Trigonal PbHgTe2 from first principles

This crystal was built from PbCdTe2 (R-3m; itself made from PbTe by substitution) by replacing Cd by Hg.

Method
The geometry is from PBE (GPAW, 550 eV cutoff) under symmetry constraints. Values from the machine-learned potential MACE-MPA-0 and PBEsol (VASP) follow a separate relaxation.

Computing times, on virtual CPUs of a shared server
Method | k-points | One run
PBE (GPAW) | 10×10×10 | 3.4 min on 8 CPUs
PBEsol (VASP) | 10×10×10 | not given
rSCAN (VASP) | 10×10×10 | not given
MACE-MPA-0 | n/a | under 1 s on 1 CPU
One run is the wall time to compute the 4-atom cell from scratch, at fixed geometry with those k-points, plus any analysis of its bands, orbitals and charges, which differs between methods.

A machine-learned potential finds that this structure, once disturbed, distorts and gains at least 55 meV per atom. The density of states is a broadened average over interpolated bands, and can be 20% or more from the value at the Fermi level itself. The Fermi velocity is from interpolated bands, which at times puts it 10 to 20% too low.

Properties
Formation energy (eV/atom): PBE gives −0.192, MACE-MPA-0 gives −0.207, PBEsol gives −0.182
Volume per atom (Å³): PBE gives 31.90, MACE-MPA-0 gives 32.00, PBEsol gives 30.06
Density of states at E_F (states/eV per atom): PBE gives 0.34, PBEsol gives 0.35
Highest phonon at Γ (cm⁻¹): MACE-MPA-0 gives 94
Mean Fermi velocity (10⁵ m/s): PBE gives 6.1, PBEsol gives 7.1

It has no band gap in PBE. Local-orbital LDA in the program SIESTA disagrees on the highest TO phonon at Γ, giving 122 cm⁻¹.

Stability
At 0 K, local-orbital LDA in the program SIESTA finds no imaginary vibration at the zone centre, though MACE-MPA-0 finds it unstable against strain.

Structure
data_PbHgTe2
_symmetry_space_group_name_H-M 'R-3m'
_symmetry_Int_Tables_number 166
_cell_length_a 4.503
_cell_length_b 4.503
_cell_length_c 21.793
_cell_angle_alpha 90
_cell_angle_beta 90
_cell_angle_gamma 120
loop_
_atom_site_label
_atom_site_fract_x
_atom_site_fract_y
_atom_site_fract_z
Hg1 0 0 0
Te1 0 0 0.2549
Pb1 0 0 0.5